Relaxed structures: TiIrAl

In TiIrAl, every Ir atom was replaced by Ru, Pd or Au. Each began in the structure of TiIrAl, and the atoms and the lattice relaxed within its symmetry.

TiIrAl (P-62m), relaxed in optB86b-vdW (VASP):
{"group": "P-62m", "cell": {"a": 7.26, "c": 2.977}, "sites": [["Al", "3g", 0, 0.285, 0.5], ["Ir", "1a", 0, 0, 0], ["Ir", "2d", "1/3", "2/3", 0.5], ["Ti", "3f", 0, 0.6173, 0]]}

TiIrAl (P-62m), relaxed in r2SCAN (our DFT code):
{"group": "P-62m", "cell": {"a": 7.25, "c": 2.983}, "sites": [["Al", "3g", 0, 0.2837, 0.5], ["Ir", "1a", 0, 0, 0], ["Ir", "2d", "1/3", "2/3", 0.5], ["Ti", "3f", 0, 0.6159, 0]]}

TiIrAl (P-62m), relaxed in MS-PBEl (VASP):
{"group": "P-62m", "cell": {"a": 7.265, "c": 2.971}, "sites": [["Al", "3g", 0, 0.2849, 0.5], ["Ir", "1a", 0, 0, 0], ["Ir", "2d", "1/3", "2/3", 0.5], ["Ti", "3f", 0, 0.6177, 0]]}

TiIrAl (P-62m), relaxed in HISS+SOC (our DFT code):
{"group": "P-62m", "cell": {"a": 7.198, "c": 2.974}, "sites": [["Al", "3g", 0, 0.2825, 0.5], ["Ir", "1a", 0, 0, 0], ["Ir", "2d", "1/3", "2/3", 0.5], ["Ti", "3f", 0, 0.6154, 0]]}

TiIrAl (P-62m), relaxed in HSE06 (our DFT code):
{"group": "P-62m", "cell": {"a": 7.224, "c": 2.981}, "sites": [["Al", "3g", 0, 0.2827, 0.5], ["Ir", "1a", 0, 0, 0], ["Ir", "2d", "1/3", "2/3", 0.5], ["Ti", "3f", 0, 0.6151, 0]]}

TiIrAl (P-62m), relaxed in LDA (SIESTA):
{"group": "P-62m", "cell": {"a": 7.193, "c": 2.925}, "sites": [["Al", "3g", 0, 0.2865, 0.5], ["Ir", "1a", 0, 0, 0], ["Ir", "2d", "1/3", "2/3", 0.5], ["Ti", "3f", 0, 0.6187, 0]]}

TiRuAl (P-62m), relaxed in optB86b-vdW (VASP):
{"group": "P-62m", "cell": {"a": 7.146, "c": 3.052}, "sites": [["Al", "3g", 0, 0.28, 0.5], ["Ru", "1a", 0, 0, 0], ["Ru", "2d", "1/3", "2/3", 0.5], ["Ti", "3f", 0, 0.6135, 0]]}

TiRuAl (P-62m), relaxed in r2SCAN (our DFT code):
{"group": "P-62m", "cell": {"a": 7.145, "c": 3.057}, "sites": [["Al", "3g", 0, 0.2789, 0.5], ["Ru", "1a", 0, 0, 0], ["Ru", "2d", "1/3", "2/3", 0.5], ["Ti", "3f", 0, 0.6128, 0]]}

TiRuAl (P-62m), relaxed in MS-PBEl (VASP):
{"group": "P-62m", "cell": {"a": 7.16, "c": 3.067}, "sites": [["Al", "3g", 0, 0.2785, 0.5], ["Ru", "1a", 0, 0, 0], ["Ru", "2d", "1/3", "2/3", 0.5], ["Ti", "3f", 0, 0.612, 0]]}

TiRuAl (P-62m), relaxed in HSE06 (our DFT code):
{"group": "P-62m", "cell": {"a": 7.1, "c": 3.07}, "sites": [["Al", "3g", 0, 0.2757, 0.5], ["Ru", "1a", 0, 0, 0], ["Ru", "2d", "1/3", "2/3", 0.5], ["Ti", "3f", 0, 0.6098, 0]]}

TiRuAl (P-62m), relaxed in LDA (SIESTA):
{"group": "P-62m", "cell": {"a": 7.076, "c": 3.009}, "sites": [["Al", "3g", 0, 0.2804, 0.5], ["Ru", "1a", 0, 0, 0], ["Ru", "2d", "1/3", "2/3", 0.5], ["Ti", "3f", 0, 0.6136, 0]]}

TiPdAl (P-62m), relaxed in optB86b-vdW (VASP):
{"group": "P-62m", "cell": {"a": 7.375, "c": 2.951}, "sites": [["Al", "3g", 0, 0.2858, 0.5], ["Pd", "1a", 0, 0, 0], ["Pd", "2d", "1/3", "2/3", 0.5], ["Ti", "3f", 0, 0.6205, 0]]}

TiPdAl (P-62m), relaxed in r2SCAN (our DFT code):
{"group": "P-62m", "cell": {"a": 7.249, "c": 3.084}, "sites": [["Al", "3g", 0, 0.2785, 0.5], ["Pd", "1a", 0, 0, 0], ["Pd", "2d", "1/3", "2/3", 0.5], ["Ti", "3f", 0, 0.6134, 0]]}

TiPdAl (P-62m), relaxed in MS-PBEl (VASP):
{"group": "P-62m", "cell": {"a": 7.24, "c": 3.109}, "sites": [["Al", "3g", 0, 0.2773, 0.5], ["Pd", "1a", 0, 0, 0], ["Pd", "2d", "1/3", "2/3", 0.5], ["Ti", "3f", 0, 0.6122, 0]]}

TiPdAl (P-62m), relaxed in HISS+SOC (our DFT code):
{"group": "P-62m", "cell": {"a": 7.295, "c": 3.002}, "sites": [["Al", "3g", 0, 0.2818, 0.5], ["Pd", "1a", 0, 0, 0], ["Pd", "2d", "1/3", "2/3", 0.5], ["Ti", "3f", 0, 0.6177, 0]]}

TiPdAl (P-62m), relaxed in HSE06 (our DFT code):
{"group": "P-62m", "cell": {"a": 7.301, "c": 3.013}, "sites": [["Al", "3g", 0, 0.2816, 0.5], ["Pd", "1a", 0, 0, 0], ["Pd", "2d", "1/3", "2/3", 0.5], ["Ti", "3f", 0, 0.6176, 0]]}

TiPdAl (P-62m), relaxed in LDA (SIESTA):
{"group": "P-62m", "cell": {"a": 7.309, "c": 2.88}, "sites": [["Al", "3g", 0, 0.287, 0.5], ["Pd", "1a", 0, 0, 0], ["Pd", "2d", "1/3", "2/3", 0.5], ["Ti", "3f", 0, 0.6211, 0]]}

TiAuAl (P-62m), unstable to distortion according to a learned potential, relaxed in optB86b-vdW (VASP):
{"group": "P-62m", "cell": {"a": 7.356, "c": 3.178}, "sites": [["Al", "3g", 0, 0.2849, 0.5], ["Au", "1a", 0, 0, 0], ["Au", "2d", "1/3", "2/3", 0.5], ["Ti", "3f", 0, 0.6225, 0]]}

TiAuAl (P-62m), unstable to distortion according to a learned potential, relaxed in r2SCAN (our DFT code):
{"group": "P-62m", "cell": {"a": 7.354, "c": 3.176}, "sites": [["Al", "3g", 0, 0.2846, 0.5], ["Au", "1a", 0, 0, 0], ["Au", "2d", "1/3", "2/3", 0.5], ["Ti", "3f", 0, 0.6224, 0]]}

TiAuAl (P-62m), unstable to distortion according to a learned potential, relaxed in MS-PBEl (VASP):
{"group": "P-62m", "cell": {"a": 7.339, "c": 3.196}, "sites": [["Al", "3g", 0, 0.2832, 0.5], ["Au", "1a", 0, 0, 0], ["Au", "2d", "1/3", "2/3", 0.5], ["Ti", "3f", 0, 0.62, 0]]}

TiAuAl (P-62m), unstable to distortion according to a learned potential, relaxed in HSE06 (our DFT code):
{"group": "P-62m", "cell": {"a": 7.399, "c": 3.122}, "sites": [["Al", "3g", 0, 0.2864, 0.5], ["Au", "1a", 0, 0, 0], ["Au", "2d", "1/3", "2/3", 0.5], ["Ti", "3f", 0, 0.6247, 0]]}

TiAuAl (P-62m), unstable to distortion according to a learned potential, relaxed in LDA (SIESTA):
{"group": "P-62m", "cell": {"a": 7.301, "c": 3.102}, "sites": [["Al", "3g", 0, 0.2865, 0.5], ["Au", "1a", 0, 0, 0], ["Au", "2d", "1/3", "2/3", 0.5], ["Ti", "3f", 0, 0.6231, 0]]}

TiAuAl (P-62m), held on the lattice of TiIrAl, relaxed in PBEsol (our DFT code):
{"group": "P-62m", "cell": {"a": 7.236, "c": 2.951}, "sites": [["Al", "3g", 0, 0.2901, 0.5], ["Au", "1a", 0, 0, 0], ["Au", "2d", "1/3", "2/3", 0.5], ["Ti", "3f", 0, 0.6263, 0]]}

TiAuAl (P-62m), held on the lattice of TiIrAl, relaxed in optB86b-vdW (VASP):
{"group": "P-62m", "cell": {"a": 7.26, "c": 2.977}, "sites": [["Al", "3g", 0, 0.2898, 0.5], ["Au", "1a", 0, 0, 0], ["Au", "2d", "1/3", "2/3", 0.5], ["Ti", "3f", 0, 0.6261, 0]]}

TiAuAl (P-62m), held on the lattice of TiIrAl, relaxed in r2SCAN (our DFT code):
{"group": "P-62m", "cell": {"a": 7.25, "c": 2.984}, "sites": [["Al", "3g", 0, 0.2891, 0.5], ["Au", "1a", 0, 0, 0], ["Au", "2d", "1/3", "2/3", 0.5], ["Ti", "3f", 0, 0.6256, 0]]}

TiAuAl (P-62m), held on the lattice of TiIrAl, relaxed in MS-PBEl (VASP):
{"group": "P-62m", "cell": {"a": 7.265, "c": 2.971}, "sites": [["Al", "3g", 0, 0.2891, 0.5], ["Au", "1a", 0, 0, 0], ["Au", "2d", "1/3", "2/3", 0.5], ["Ti", "3f", 0, 0.6247, 0]]}

TiAuAl (P-62m), held on the lattice of TiIrAl, relaxed in HSE06 (our DFT code):
{"group": "P-62m", "cell": {"a": 7.224, "c": 2.982}, "sites": [["Al", "3g", 0, 0.2889, 0.5], ["Au", "1a", 0, 0, 0], ["Au", "2d", "1/3", "2/3", 0.5], ["Ti", "3f", 0, 0.6262, 0]]}

TiAuAl (P-62m), held on the lattice of TiIrAl, relaxed in LDA (SIESTA):
{"group": "P-62m", "cell": {"a": 7.193, "c": 2.925}, "sites": [["Al", "3g", 0, 0.2907, 0.5], ["Au", "1a", 0, 0, 0], ["Au", "2d", "1/3", "2/3", 0.5], ["Ti", "3f", 0, 0.6264, 0]]}
